ZrPt2Se3Te3 (P31m)

This crystal was derived from TiPt2Se3Te3 (P31m; itself made from PtSe2 by substitution) by replacing Ti by Zr.

Structure relaxed by r2SCAN+D3(BJ) in the program VASP. Also run on that structure: the hybrid HSE06+D3(BJ) (VASP). Relaxed separately: rev-vdW-DF2 (VASP).

Computing times, on virtual CPUs of a shared Intel Xeon server
Method | k-points | One run
r2SCAN+D3(BJ) (VASP) | 6×6×6 | 2.6 min on 6 CPUs
rev-vdW-DF2 (VASP) | 6×6×6 | 3.1 min on 12 CPUs
r2SCAN-L (VASP) | 6×6×6 | 4.6 min on 4 CPUs
HSE06+D3(BJ) (VASP) | 6×6×6 | 48 min on 16 CPUs
One run is the wall time to compute the 9-atom cell from scratch, at fixed geometry with those k-points, plus any analysis of its bands, orbitals and charges, which differs between methods. HSE06+D3(BJ) (VASP) takes its exact exchange from every second k-point along each axis.

A machine-learned potential finds that this structure, once disturbed, distorts and gains at least 13 meV per atom. Spin-orbit coupling is left out of the properties listed below, though the crystal holds Pt and Te.

data_ZrPt2Se3Te3
_symmetry_space_group_name_H-M 'P31m'
_symmetry_Int_Tables_number 157
_cell_length_a 6.555
_cell_length_b 6.555
_cell_length_c 6.463
_cell_angle_alpha 90
_cell_angle_beta 90
_cell_angle_gamma 120
loop_
_atom_site_label
_atom_site_fract_x
_atom_site_fract_y
_atom_site_fract_z
Zr1 0 0 0.9506
Se1 0 0.6422 0.7699
Te1 0 0.3482 0.2458
Pt1 0.3333 0.6667 0.0012

Property | Method and value
Band gap (eV) | r2SCAN+D3(BJ) gives 0.55, HSE06+D3(BJ) gives 0.84, rev-vdW-DF2 gives 0.30
Formation energy (eV/atom) | r2SCAN+D3(BJ) gives −0.627, rev-vdW-DF2 gives −0.516
Volume per atom (Å³) | r2SCAN+D3(BJ) gives 26.72, rev-vdW-DF2 gives 26.71

In r2SCAN+D3(BJ) the gap is indirect; the valence edge is mainly Se p and Te p; the conduction edge is mainly Pt d and Te p.